Relaxed structures: YSc2N3

A uniaxial stress strained YSc2N3 along [100]. Positive strain is tensile. Indices refer to the conventional cell of the ordered crystal (Immm). On the cubic axes of the simpler crystal in which Sc and Y aren't told apart, [100] is of the type <110>. The atoms and the rest of the lattice relaxed, so that the only stress is the imposed one.

YSc2N3 (Immm), -0.5% uniaxial strain along [100], relaxed in PBEsol (Quantum ESPRESSO):
{"group": "Immm", "cell": {"a": 3.23, "b": 4.63, "c": 9.775}, "sites": [["N", "2b", 0, 0.5, 0.5], ["N", "4j", 0, 0.5, 0.1761], ["Sc", "4i", 0, 0, 0.1682], ["Y", "2c", 0, 0, 0.5]]}

YSc2N3 (Immm), -0.5% uniaxial strain along [100], relaxed in r2SCAN (VASP):
{"group": "Immm", "cell": {"a": 3.26, "b": 4.673, "c": 9.866}, "sites": [["N", "2b", 0, 0.5, 0.5], ["N", "4j", 0, 0.5, 0.1758], ["Sc", "4i", 0, 0, 0.1684], ["Y", "2c", 0, 0, 0.5]]}

YSc2N3 (Immm), +0.5% uniaxial strain along [100], relaxed in PBEsol (Quantum ESPRESSO):
{"group": "Immm", "cell": {"a": 3.263, "b": 4.621, "c": 9.757}, "sites": [["N", "2b", 0, 0.5, 0.5], ["N", "4j", 0, 0.5, 0.176], ["Sc", "4i", 0, 0, 0.1683], ["Y", "2c", 0, 0, 0.5]]}

YSc2N3 (Immm), +0.5% uniaxial strain along [100], relaxed in r2SCAN (VASP):
{"group": "Immm", "cell": {"a": 3.293, "b": 4.662, "c": 9.85}, "sites": [["N", "2b", 0, 0.5, 0.5], ["N", "4j", 0, 0.5, 0.1757], ["Sc", "4i", 0, 0, 0.1685], ["Y", "2c", 0, 0, 0.5]]}

YSc2N3 (Immm), +1% uniaxial strain along [100], relaxed in PBEsol (Quantum ESPRESSO):
{"group": "Immm", "cell": {"a": 3.279, "b": 4.616, "c": 9.749}, "sites": [["N", "2b", 0, 0.5, 0.5], ["N", "4j", 0, 0.5, 0.1759], ["Sc", "4i", 0, 0, 0.1683], ["Y", "2c", 0, 0, 0.5]]}

YSc2N3 (Immm), +1% uniaxial strain along [100], relaxed in r2SCAN (VASP):
{"group": "Immm", "cell": {"a": 3.31, "b": 4.657, "c": 9.844}, "sites": [["N", "2b", 0, 0.5, 0.5], ["N", "4j", 0, 0.5, 0.1756], ["Sc", "4i", 0, 0, 0.1685], ["Y", "2c", 0, 0, 0.5]]}

YSc2N3 (Immm), +1% uniaxial strain along [100], other dimensions held, relaxed in PBEsol (Quantum ESPRESSO):
{"group": "Immm", "cell": {"a": 3.279, "b": 4.625, "c": 9.766}, "sites": [["N", "2b", 0, 0.5, 0.5], ["N", "4j", 0, 0.5, 0.1759], ["Sc", "4i", 0, 0, 0.1683], ["Y", "2c", 0, 0, 0.5]]}

YSc2N3 (Immm), +1% uniaxial strain along [100], other dimensions held, relaxed in r2SCAN (VASP):
{"group": "Immm", "cell": {"a": 3.31, "b": 4.668, "c": 9.858}, "sites": [["N", "2b", 0, 0.5, 0.5], ["N", "4j", 0, 0.5, 0.1756], ["Sc", "4i", 0, 0, 0.1685], ["Y", "2c", 0, 0, 0.5]]}
